Orthorhombic Co4Ni2PtCu5 from first principles

Co4Ni2PtCu5 was derived from Co4Ni3Cu5 (Pmm2; itself made from Co by substitution) by replacing 33.3% of the Ni by Pt in an ordered pattern.

How was it computed?
Structure relaxed by PBE in the program VASP. Also run on that structure: r2SCAN (VASP). Relaxed separately: the machine-learned potential PET-OMat-S.

Computing times, on virtual CPUs of a shared server
Method | k-points | One run
PBE (VASP) | 12×7×2 | 3.1 min on 12 CPUs
r2SCAN (VASP) | 12×7×2 | 24 min on 8 CPUs
PET-OMat-S | n/a | under 1 s on 1 CPU
One run is the wall time to compute the 12-atom cell from scratch, at fixed geometry with those k-points, plus any analysis of its bands, orbitals and charges, which differs between methods.

The density of states is a broadened average over interpolated bands, and can be 20% or more from the value at the Fermi level itself. The spins were started parallel, and another order may lie lower.

Where are the atoms?
The crystal is orthorhombic (Pmm2). Its primitive cell in POSCAR format:
Co4Ni2PtCu5
1.0
2.5569 0 0
0 4.1899 0
0 0 13.2767
Co Pt Ni Cu
4 1 2 5
Direct
0.5 0 0.9541
0.5 0.5 0.3795
0 0.5 0.2203
0.5 0.5 0.0614
0.5 0.5 0.7235
0 0 0.7888
0 0 0.1105
0 0.5 0.8981
0 0.5 0.5463
0.5 0 0.6069
0 0 0.4377
0.5 0 0.2729

What does the calculation predict?
Property | PBE | PET-OMat-S | r2SCAN
Formation energy (eV/atom) | 0.068 | 0.066 | n/a
Spin moment per atom (μB) | 0.66 | n/a | 0.74
Volume per atom (Å³) | 11.85 | 11.73 | n/a
Bulk modulus (GPa) | n/a | 177 | n/a
Density of states within 0.4 eV of E_F (states/eV per atom) | 1.00 | n/a | 0.77

It has no band gap in PBE, and the states at the Fermi level are mainly Co d and Ni d.

What is known of its stability?
At 0 K, PET-OMat-S finds no imaginary vibration at the zone centre. In PBE it is unstable against its elements.